Relaxed structures: Mo3Os

One point defect at a time was put into Mo3Os: Mo vacancy; Os-on-Mo antisite; Os vacancy. The perfect cell has 32 atoms. Its lattice was held, and the atoms relaxed.

A neutral Os vacancy in Mo3Os (Pm-3n), 32-atom cell, relaxed in r2SCAN (VASP):
{"group": "Im-3", "cell": {"a": 9.948}, "sites": [["Mo", "24g", 0, 0.1235, 0.2452], ["Mo", "24g", 0, 0.3749, 0.2508], ["Os", "6b", 0, 0, 0.5], ["Os", "8c", 0.25, 0.25, 0.25]]}

A neutral Os vacancy in Mo3Os (Pm-3n), 32-atom cell, relaxed in PBEsol (VASP):
{"group": "Im-3", "cell": {"a": 9.888}, "sites": [["Mo", "24g", 0, 0.1234, 0.2459], ["Mo", "24g", 0, 0.3745, 0.2508], ["Os", "6b", 0, 0, 0.5], ["Os", "8c", 0.25, 0.25, 0.25]]}
